Computed properties of HfVSeTe3 (Pm)

HfVSeTe3 was built from HfNbSeTe3 (Pm; itself made from HfTe2 by substitution) by replacing Nb by V.

Structure relaxed by r2SCAN+rVV10 in our DFT code. Also run on that structure: the hybrid HSE06 (our DFT code) and optB86b-vdW (VASP). Relaxed separately: rVV10 (our DFT code).

Computing times, on virtual CPUs of a shared AMD EPYC server
Method | k-points | One run
r2SCAN+rVV10 (our DFT code) | 6×10×6 | 3.1 min on 2 CPUs
rVV10 (our DFT code) | 6×10×6 | 4.3 min on 2 CPUs
optB86b-vdW (VASP) | 6×10×6 | not given
r2SCAN+SOC (VASP) | 6×10×6 | not given
r2SCAN (our DFT code) | 6×10×6 | 3.4 min on 4 CPUs
HSE06 (our DFT code) | 5×8×5 | 3.3 min on 8 CPUs
PBEsol+DMFT (w2dynamics) | 10×6×6 | not given
One run is the wall time to compute the 6-atom cell from scratch, at fixed geometry with those k-points, plus any analysis of its bands, orbitals and charges, which differs between methods. DMFT's k-points and times are for primitive cells, which can have fewer atoms, and one run covers its bands and all the iterations of its loop.

r2SCAN+rVV10 tends to overstate a metal's moments. HSE06 tends to make a metal's bands too wide and its moments too large, so a GGA is often nearer to measurement. The density of states is a broadened average over interpolated bands, and can be 20% or more from the value at the Fermi level itself. Bulk HfVSeTe3 was computed with parallel spins. At its relaxed geometry under rVV10, the lower of two antiparallel starts ends about 40 meV per magnetic atom higher, and no other order was tried.

The crystal is monoclinic (Pm). Its primitive cell in extended XYZ format, in Å:
6
Lattice="6.5788 0 -0.0384 0 3.7472 0 -0.0403 0 6.5572" pbc="T T T"
Se 2.093 0 4.963
V 0.009 0 6.53
Te 5.527 1.874 4.81
Te 4.441 0 1.682
Te 1.04 1.874 1.719
Hf 3.175 1.874 6.429

Property | r2SCAN+rVV10 | HSE06 | rVV10 | optB86b-vdW
Formation energy (eV/atom) | −0.820 | n/a | −0.597 | n/a
Spin moment per atom (μB) | 0.24 | 0.25 | 0.22 | 0.22
Volume per atom (Å³) | 26.94 | n/a | 27.65 | n/a
Bulk modulus (GPa) | 32 | n/a | 34 | n/a
Density of states at E_F (states/eV per atom) | 0.36 | 0.28 | 0.50 | 0.50
Shear modulus (GPa) | 19 | n/a | 18 | n/a
Highest phonon at Γ (cm⁻¹) | n/a | n/a | 222 | n/a

It has no band gap in r2SCAN+rVV10, and the states at the Fermi level are mainly Te p and V d. It has none in HSE06 either. Dynamical mean-field theory (PBEsol+DMFT in w2dynamics; U = 4.9 eV and J = 0.64 eV on V d; a static U of 3 eV on Se p and 2 eV on Te p) describes the paramagnet at 600 K. Such results depend on U and J, and some true Mott insulators stay metals. The paramagnet is a metal whose quasiparticles are damped, so its mass enhancement is rough. It has a mass enhancement of 2.7 and unscreened d moments of up to 1.5 μB.

At 0 K, rVV10 finds no imaginary vibration at the zone centre.